Relaxed structures: Pt4AuZn3

In Pt4AuZn3, a fraction x of the Au atoms was replaced by Co. Every composition used one cell of 16 atoms with 2 of these sites, and the atoms and the lattice relaxed.

Pt4AuZn3 (Fmmm), relaxed in r2SCAN (VASP):
{"group": "Fmmm", "cell": {"a": 5.699, "b": 5.701, "c": 14.601}, "sites": [["Au", "4a", 0, 0, 0], ["Pt", "16j", 0.25, 0.25, 0.1327], ["Zn", "4b", 0, 0, 0.5], ["Zn", "8i", 0, 0, 0.2497]]}

Pt4AuZn3 (started in Fmmm), relaxed in PBEsol (VASP) (doubtful: it relaxed to a cell whose proportions differ from the given one's by over 8%):
{"group": "I4/mmm", "cell": {"a": 4.005, "c": 14.51}, "sites": [["Au", "2a", 0, 0, 0], ["Pt", "8g", 0, 0.5, 0.1322], ["Zn", "2b", 0, 0, 0.5], ["Zn", "4e", 0, 0, 0.2499]]}

Pt8CoAuZn6 (Cmmm), spin-polarized, relaxed in PBEsol (VASP) (doubtful: it relaxed to a cell whose proportions differ from the given one's by over 8%):
{"group": "Cmmm", "cell": {"a": 5.639, "b": 14.27, "c": 5.634}, "sites": [["Au", "2c", 0, 0.5, 0.5], ["Co", "2a", 0, 0, 0], ["Pt", "16r", 0.2449, 0.128, 0.2462], ["Zn", "2b", 0, 0.5, 0], ["Zn", "2d", 0, 0, 0.5], ["Zn", "4i", 0, 0.2515, 0], ["Zn", "4j", 0, 0.2508, 0.5]]}

Pt4CoZn3 (Fmmm), spin-polarized, relaxed in r2SCAN (VASP):
{"group": "Fmmm", "cell": {"a": 5.639, "b": 5.642, "c": 14.118}, "sites": [["Co", "4a", 0, 0, 0], ["Pt", "16j", 0.25, 0.25, 0.1239], ["Zn", "4b", 0, 0, 0.5], ["Zn", "8i", 0, 0, 0.2507]]}

Pt4CoZn3 (Fmmm), spin-polarized, relaxed in PBEsol (VASP) (doubtful: it relaxed to a cell whose proportions differ from the given one's by over 8%):
{"group": "Fmmm", "cell": {"a": 5.577, "b": 5.579, "c": 14.123}, "sites": [["Co", "4a", 0, 0, 0], ["Pt", "16j", 0.25, 0.25, 0.1231], ["Zn", "4b", 0, 0, 0.5], ["Zn", "8i", 0, 0, 0.2507]]}
